Relaxed structures: W4GeSi7

In W4GeSi7, one Si atom in 21 (site 1 of 5) was replaced by Ni, Zn or In. All runs used one cell of 36 atoms, in which the atoms and the lattice relaxed.

Ni substituting for Si (site 1 of 5) in W4GeSi7 (Amm2), 1 in 21, relaxed in r2SCAN:
{"group": "Amm2", "cell": {"a": 9.098, "b": 13.627, "c": 7.9}, "sites": [["Ge", "2a", 0, 0, 0.3488], ["Ge", "4d", 0, 0.1574, 0.827], ["Ni", "2a", 0, 0, 0.6725], ["Si", "2b", 0.5, 0, 0.3333], ["Si", "2b", 0.5, 0, 0.6683], ["Si", "4c", 0.2363, 0, 0.83], ["Si", "4c", 0.2538, 0, 0.1644], ["Si", "4d", 0, 0.1673, 0.1659], ["Si", "4e", 0.5, 0.1661, 0.8353], ["Si", "4e", 0.5, 0.1667, 0.166], ["Si", "8f", 0.2492, 0.167, 0.3341], ["Si", "8f", 0.2515, 0.1648, 0.6633], ["W", "2a", 0, 0, 0.0134], ["W", "2b", 0.5, 0, 0.9998], ["W", "4c", 0.2573, 0, 0.4989], ["W", "4d", 0, 0.1705, 0.4966], ["W", "4e", 0.5, 0.1666, 0.4997], ["W", "8f", 0.253, 0.1671, 0.0016]]}

Ni substituting for Si (site 1 of 5) in W4GeSi7 (Amm2), 1 in 21, relaxed in PBEsol:
{"group": "Amm2", "cell": {"a": 9.07, "b": 13.585, "c": 7.908}, "sites": [["Ge", "2a", 0, 0, 0.3489], ["Ge", "4d", 0, 0.1575, 0.8267], ["Ni", "2a", 0, 0, 0.6721], ["Si", "2b", 0.5, 0, 0.333], ["Si", "2b", 0.5, 0, 0.6688], ["Si", "4c", 0.2361, 0, 0.8294], ["Si", "4c", 0.2535, 0, 0.1648], ["Si", "4d", 0, 0.1673, 0.1662], ["Si", "4e", 0.5, 0.1661, 0.835], ["Si", "4e", 0.5, 0.1667, 0.1663], ["Si", "8f", 0.2491, 0.1671, 0.3339], ["Si", "8f", 0.2515, 0.165, 0.6637], ["W", "2a", 0, 0, 0.013], ["W", "2b", 0.5, 0, 0], ["W", "4c", 0.2572, 0, 0.4991], ["W", "4d", 0, 0.1705, 0.4967], ["W", "4e", 0.5, 0.1666, 0.4996], ["W", "8f", 0.2529, 0.1671, 0.0016]]}

Zn substituting for Si (site 1 of 5) in W4GeSi7 (Amm2), 1 in 21, relaxed in r2SCAN:
{"group": "Amm2", "cell": {"a": 9.116, "b": 13.676, "c": 7.894}, "sites": [["Ge", "2a", 0, 0, 0.3421], ["Ge", "4d", 0, 0.1644, 0.8311], ["Si", "2b", 0.5, 0, 0.3345], ["Si", "2b", 0.5, 0, 0.6672], ["Si", "4c", 0.2466, 0, 0.8349], ["Si", "4c", 0.2533, 0, 0.1651], ["Si", "4d", 0, 0.1663, 0.1657], ["Si", "4e", 0.5, 0.1667, 0.8348], ["Si", "4e", 0.5, 0.1668, 0.1661], ["Si", "8f", 0.2499, 0.167, 0.3342], ["Si", "8f", 0.2514, 0.165, 0.6633], ["W", "2a", 0, 0, 0.009], ["W", "2b", 0.5, 0, 0.9998], ["W", "4c", 0.2583, 0, 0.4981], ["W", "4d", 0, 0.1711, 0.4955], ["W", "4e", 0.5, 0.1672, 0.5001], ["W", "8f", 0.2535, 0.1668, 0.0014], ["Zn", "2a", 0, 0, 0.6693]]}

Zn substituting for Si (site 1 of 5) in W4GeSi7 (Amm2), 1 in 21, relaxed in PBEsol:
{"group": "Amm2", "cell": {"a": 9.088, "b": 13.634, "c": 7.901}, "sites": [["Ge", "2a", 0, 0, 0.3422], ["Ge", "4d", 0, 0.1642, 0.8308], ["Si", "2b", 0.5, 0, 0.3341], ["Si", "2b", 0.5, 0, 0.6676], ["Si", "4c", 0.2464, 0, 0.8344], ["Si", "4c", 0.253, 0, 0.1654], ["Si", "4d", 0, 0.1664, 0.1659], ["Si", "4e", 0.5, 0.1667, 0.8345], ["Si", "4e", 0.5, 0.1668, 0.1663], ["Si", "8f", 0.2498, 0.167, 0.334], ["Si", "8f", 0.2514, 0.1652, 0.6636], ["W", "2a", 0, 0, 0.0088], ["W", "2b", 0.5, 0, 0.9998], ["W", "4c", 0.2581, 0, 0.4982], ["W", "4d", 0, 0.171, 0.4956], ["W", "4e", 0.5, 0.1673, 0.5001], ["W", "8f", 0.2534, 0.1668, 0.0014], ["Zn", "2a", 0, 0, 0.669]]}

In substituting for Si (site 1 of 5) in W4GeSi7 (Amm2), 1 in 21, relaxed in r2SCAN:
{"group": "Amm2", "cell": {"a": 9.164, "b": 13.755, "c": 7.924}, "sites": [["Ge", "2a", 0, 0, 0.3348], ["Ge", "4d", 0, 0.1692, 0.835], ["In", "2a", 0, 0, 0.6712], ["Si", "2b", 0.5, 0, 0.3335], ["Si", "2b", 0.5, 0, 0.6652], ["Si", "4c", 0.2535, 0, 0.1653], ["Si", "4c", 0.256, 0, 0.8398], ["Si", "4d", 0, 0.1662, 0.165], ["Si", "4e", 0.5, 0.167, 0.1655], ["Si", "4e", 0.5, 0.1673, 0.8352], ["Si", "8f", 0.251, 0.1671, 0.334], ["Si", "8f", 0.2529, 0.1657, 0.6626], ["W", "2a", 0, 0, 0.0121], ["W", "2b", 0.5, 0, 0.0004], ["W", "4c", 0.2608, 0, 0.4958], ["W", "4d", 0, 0.1717, 0.4942], ["W", "4e", 0.5, 0.1674, 0.5], ["W", "8f", 0.2537, 0.1667, 0.0013]]}

In substituting for Si (site 1 of 5) in W4GeSi7 (Amm2), 1 in 21, relaxed in PBEsol:
{"group": "Amm2", "cell": {"a": 9.134, "b": 13.71, "c": 7.931}, "sites": [["Ge", "2a", 0, 0, 0.3349], ["Ge", "4d", 0, 0.169, 0.8346], ["In", "2a", 0, 0, 0.6709], ["Si", "2b", 0.5, 0, 0.3329], ["Si", "2b", 0.5, 0, 0.6657], ["Si", "4c", 0.2533, 0, 0.1656], ["Si", "4c", 0.2557, 0, 0.8392], ["Si", "4d", 0, 0.1663, 0.1653], ["Si", "4e", 0.5, 0.167, 0.1659], ["Si", "4e", 0.5, 0.1672, 0.8348], ["Si", "8f", 0.2508, 0.167, 0.3337], ["Si", "8f", 0.2527, 0.1658, 0.6631], ["W", "2a", 0, 0, 0.0117], ["W", "2b", 0.5, 0, 0.0004], ["W", "4c", 0.2607, 0, 0.4959], ["W", "4d", 0, 0.1716, 0.4943], ["W", "4e", 0.5, 0.1674, 0.5], ["W", "8f", 0.2535, 0.1667, 0.0013]]}
